Relaxed structures: Cd2GeAs4

In Cd2GeAs4, one Cd atom in 8 was replaced by Cu or Au. All runs used one cell of 28 atoms, in which the atoms and the lattice relaxed.

Cu substituting for Cd in Cd2GeAs4 (Pnma), 1 in 8, relaxed in r2SCAN:
28
Lattice="7.1963 0.007 0.0064 0.0074 7.4255 0.0066 0.0113 0.011 12.6282" pbc="T T T"
As 6.578 5.737 0.596
As 4.393 1.838 1.051
Ge 4.17 5.635 1.059
Cu 0.696 0.181 1.632
Cd 0.653 3.548 1.662
As 3.089 0.118 2.201
As 3.279 3.667 2.214
As 6.973 0.083 3.895
As 6.881 3.642 4.118
Cd 4.329 0.15 4.566
Cd 4.259 3.564 4.671
Ge 0.585 5.602 5.249
As 0.838 1.826 5.255
As 2.936 5.598 5.847
As 4.301 1.829 6.742
Ge 6.648 1.849 7.318
As 6.39 5.579 7.313
Cd 2.943 3.854 7.953
Cd 2.947 7.27 7.96
As 0.322 3.78 8.542
As 0.331 7.339 8.537
As 3.962 3.81 10.437
As 3.909 7.371 10.433
Cd 6.522 7.257 11
Cd 6.583 3.871 11.132
Ge 3.023 1.881 11.64
As 2.79 5.578 11.64
As 0.682 1.752 12.316

Cu substituting for Cd in Cd2GeAs4 (Pnma), 1 in 8, relaxed in PBEsol:
28
Lattice="7.0397 0.0014 0.0069 0.0015 7.3855 0.0138 0.012 0.0232 12.577" pbc="T T T"
As 6.489 5.712 0.676
As 4.371 1.812 1.027
Ge 4.067 5.605 1.089
Cu 0.638 0.276 1.619
Cd 0.581 3.426 1.66
As 2.997 0.15 2.185
As 3.191 3.6 2.192
As 6.811 0.143 3.871
As 6.705 3.604 4.111
Cd 4.204 0.227 4.542
Cd 4.102 3.464 4.648
Ge 0.548 5.599 5.204
As 0.881 1.84 5.258
As 2.914 5.575 5.763
As 4.162 1.821 6.775
Ge 6.521 1.849 7.318
As 6.182 5.556 7.265
Cd 2.914 3.905 7.923
Cd 2.92 7.147 7.936
As 0.324 3.811 8.518
As 0.332 7.273 8.509
As 3.897 3.835 10.401
As 3.826 7.299 10.4
Cd 6.406 7.12 10.962
Cd 6.487 3.927 11.109
Ge 2.982 1.881 11.573
As 2.666 5.547 11.629
As 0.625 1.74 12.202

Au substituting for Cd in Cd2GeAs4 (Pnma), 1 in 8, relaxed in r2SCAN:
28
Lattice="7.2585 0.0353 -0.0002 0.0365 7.4258 0.0178 -0.0003 0.03 12.6905" pbc="T T T"
As 6.626 5.682 0.6
As 4.456 1.862 1.045
Ge 4.22 5.617 1.042
Au 0.63 0.416 1.689
Cd 0.661 3.435 1.681
As 3.208 0.134 2.218
As 3.305 3.667 2.215
As 6.992 0.121 4.016
As 6.958 3.684 4.148
Cd 4.324 0.185 4.64
Cd 4.324 3.596 4.677
As 0.824 1.843 5.334
Ge 0.623 5.589 5.312
As 2.974 5.603 5.893
As 4.342 1.871 6.79
Ge 6.69 1.885 7.378
As 6.475 5.62 7.35
Cd 2.947 3.867 7.999
Cd 2.988 7.304 8.004
As 0.326 3.788 8.592
As 0.364 7.339 8.592
As 3.992 3.85 10.472
As 4.001 7.383 10.471
Cd 6.607 3.961 11.141
Cd 6.622 7.241 11.066
Ge 3.099 1.901 11.665
As 2.827 5.623 11.682
As 0.722 1.806 12.2

Au substituting for Cd in Cd2GeAs4 (Pnma), 1 in 8, relaxed in PBEsol:
28
Lattice="7.0915 0.0365 0 0.0371 7.3925 0.025 -0.0001 0.0423 12.656" pbc="T T T"
As 6.538 5.678 0.655
As 4.425 1.829 1.026
Ge 4.12 5.594 1.073
Au 0.558 0.439 1.67
Cd 0.606 3.372 1.671
As 3.105 0.157 2.209
As 3.225 3.605 2.196
As 6.811 0.178 4.011
As 6.786 3.657 4.14
Cd 4.176 0.267 4.631
Cd 4.179 3.509 4.657
As 0.87 1.854 5.341
Ge 0.589 5.583 5.288
As 2.957 5.583 5.82
As 4.192 1.881 6.83
As 6.258 5.614 7.317
Ge 6.553 1.895 7.379
Cd 2.917 3.934 7.988
Cd 2.971 7.198 7.985
As 0.328 3.823 8.577
As 0.376 7.286 8.566
As 3.919 3.877 10.459
As 3.916 7.32 10.455
Cd 6.506 7.152 11.027
Cd 6.506 4.013 11.126
Ge 3.047 1.899 11.619
As 2.703 5.603 11.69
As 0.661 1.799 12.128
